Relaxed structures: ZrNiGe

A uniaxial stress strained ZrNiGe along [100]. Positive strain is tensile. The atoms and the rest of the lattice relaxed, so that the only stress is the imposed one.

ZrNiGe (Pnma), +1% uniaxial strain along [100], relaxed in r2SCAN (VASP):
{"group": "Pnma", "cell": {"a": 6.625, "b": 3.867, "c": 7.316}, "sites": [["Ge", "4c", 0.2328, 0.75, 0.6127], ["Ni", "4c", 0.1384, 0.25, 0.4374], ["Zr", "4c", 0.0162, 0.25, 0.8084]]}

ZrNiGe (Pnma), +1% uniaxial strain along [100], relaxed in PBEsol (VASP):
{"group": "Pnma", "cell": {"a": 6.57, "b": 3.842, "c": 7.28}, "sites": [["Ge", "4c", 0.2322, 0.75, 0.6139], ["Ni", "4c", 0.1396, 0.25, 0.4375], ["Zr", "4c", 0.0169, 0.25, 0.8097]]}

ZrNiGe (Pnma), +2% uniaxial strain along [100], relaxed in r2SCAN (VASP):
{"group": "Pnma", "cell": {"a": 6.691, "b": 3.856, "c": 7.3}, "sites": [["Ge", "4c", 0.233, 0.75, 0.6128], ["Ni", "4c", 0.1372, 0.25, 0.4374], ["Zr", "4c", 0.0158, 0.25, 0.8083]]}

ZrNiGe (Pnma), +2% uniaxial strain along [100], relaxed in PBEsol (VASP):
{"group": "Pnma", "cell": {"a": 6.635, "b": 3.828, "c": 7.27}, "sites": [["Ge", "4c", 0.2326, 0.75, 0.6141], ["Ni", "4c", 0.138, 0.25, 0.4376], ["Zr", "4c", 0.0169, 0.25, 0.8098]]}

ZrNiGe (Pnma), +3% uniaxial strain along [100], relaxed in r2SCAN (VASP):
{"group": "Pnma", "cell": {"a": 6.757, "b": 3.844, "c": 7.287}, "sites": [["Ge", "4c", 0.2335, 0.75, 0.6129], ["Ni", "4c", 0.136, 0.25, 0.4374], ["Zr", "4c", 0.0156, 0.25, 0.8082]]}

ZrNiGe (Pnma), +3% uniaxial strain along [100], relaxed in PBEsol (VASP):
{"group": "Pnma", "cell": {"a": 6.7, "b": 3.816, "c": 7.258}, "sites": [["Ge", "4c", 0.233, 0.75, 0.6142], ["Ni", "4c", 0.1367, 0.25, 0.4377], ["Zr", "4c", 0.0167, 0.25, 0.8098]]}

ZrNiGe (Pnma), +3% uniaxial strain along [100], other dimensions held, relaxed in r2SCAN (VASP):
{"group": "Pnma", "cell": {"a": 6.757, "b": 3.879, "c": 7.33}, "sites": [["Ge", "4c", 0.2336, 0.75, 0.6125], ["Ni", "4c", 0.1362, 0.25, 0.4377], ["Zr", "4c", 0.0155, 0.25, 0.8075]]}

ZrNiGe (Pnma), +3% uniaxial strain along [100], other dimensions held, relaxed in PBEsol (VASP):
{"group": "Pnma", "cell": {"a": 6.7, "b": 3.854, "c": 7.297}, "sites": [["Ge", "4c", 0.2328, 0.75, 0.6137], ["Ni", "4c", 0.1373, 0.25, 0.4377], ["Zr", "4c", 0.0162, 0.25, 0.809]]}
